Magnetic moments of Rb2AgFeF6 (I4/mmm)

The starting structure is that of K2NaScF6 (Fm-3m), with Sc replaced by Fe, Na replaced by Ag, and K replaced by Rb.

Method
VASP relaxed the atoms and the lattice in PBE+U, with PBE PAW potentials (F, Fe_pv, Rb_sv, Ag), a 520 eV cutoff, Gaussian smearing of 0.05 eV, U = 5.3 eV on Fe d and 4×4×3 k-points along the computed cell's own vectors. r2SCAN was run once at that geometry, with no U, from the same starting spins. The spins are collinear and spin–orbit coupling is left out, so no moment has an orbital part. An atom's moment is the part within a sphere round it, so the atoms' moments needn't add up to the cell's. In a test, such moments on V to Ni lay typically 0.2 to 0.4 μB from measured ordered moments. In a test, a search of spin orders like the one below ended with antiparallel spins for three in four known antiferromagnets, and with parallel ones for seven in eight ferromagnets.

Computing times, on virtual CPUs of a shared server
Method | k-points | Work | Runs | Total CPU time
PBE+U (VASP) | 4×4×3 | 1 cell of 20 atoms, relaxed | 8 | 2.4 h
r2SCAN (VASP) | 4×4×3 | 1 cell of 20 atoms, fixed geometry | 1 | 76 min
A total includes any relaxation, mostly from another method's geometry, and further runs for band edges, spin states, other properties or references, whose cells and meshes can differ.

The relaxed crystal lies within 0.1 Å of the higher symmetry Fm-3m. In a test of crystals so near a higher symmetry, about one in twenty had stopped over 1 meV per atom short of its minimum. The PBE+U formation energy is against the pure elements, each relaxed by the same method but with no U on Fe. It includes the fitted corrections of Wang et al. (2021) that the Materials Project uses: −0.462 eV for each F and −2.256 eV for each Fe. In a test on known compounds, such values lay typically 0.05 eV per atom from measured enthalpies, and over 0.18 in one case of ten. It doesn't show whether the crystal is stable against other compounds.

Results
Property | Method and value
Net spin moment of the 20-atom cell | PBE+U gives 0.00 μB, r2SCAN gives 0.00 μB
Formation energy | PBE+U gives −2.590 eV/atom
Volume | PBE+U gives 17.14 Å³ per atom

In PBE+U the state given has antiparallel spins that cancel, and a gap at the computed k-points. Its spins started with sizes of 5 μB on Fe. The cell was doubled to hold this order. The crystal was first relaxed from a start with parallel spins, and two other patterns of signs were then tried at that geometry. The lower lay 7 meV per atom of Fe below the first state, so it was relaxed in its turn and is the one given. The first had parallel spins, with a net moment of 10.00 μB for this cell. So small a difference leaves the true order open. The relaxation kept the symmetry of the atoms and their starting spins. Any distortions of under 0.02 Å were then averaged out. The crystal started in the space group Fm-3m and ended in I4/mmm. That change may belong to this one state at 0 K, and need not be seen in a sample.

Structure
The crystal is tetragonal (I4/mmm). Its 20-atom cell in JSON:
{"lattice_angstrom": [[0.0, 4.4116, 4.4116], [0.0, -4.4116, 4.4116], [8.8064, 0.0, 0.0]], "species": ["F", "F", "F", "F", "F", "F", "F", "F", "F", "F", "F", "F", "Fe", "Fe", "Rb", "Rb", "Rb", "Rb", "Ag", "Ag"], "fractional": [[0.7228, 0.7228, 0.5], [0.0, 0.0, 0.7768], [0.2772, 0.2772, 0.5], [0.7228, 0.2772, 0.5], [0.2772, 0.7228, 0.5], [0.0, 0.0, 0.2232], [0.2228, 0.2228, 0.0], [0.5, 0.5, 0.2768], [0.7772, 0.7772, 0.0], [0.2228, 0.7772, 0.0], [0.7772, 0.2228, 0.0], [0.5, 0.5, 0.7232], [0.0, 0.0, 0.0], [0.5, 0.5, 0.5], [0.5, 0.0, 0.25], [0.5, 0.0, 0.75], [0.0, 0.5, 0.75], [0.0, 0.5, 0.25], [0.0, 0.0, 0.5], [0.5, 0.5, 0.0]]}

Spin moments in μB, in the same order of atoms:
PBE+U: −0.08 0.07 −0.08 −0.08 −0.08 0.07 0.08 −0.07 0.08 0.08 0.08 −0.07 4.39 −4.39 0.00 0.00 0.00 0.00 −0.01 0.01
r2SCAN: −0.10 0.09 −0.10 −0.10 −0.10 0.09 0.10 −0.09 0.10 0.10 0.10 −0.09 4.25 −4.25 0.00 0.00 0.00 0.00 −0.02 0.02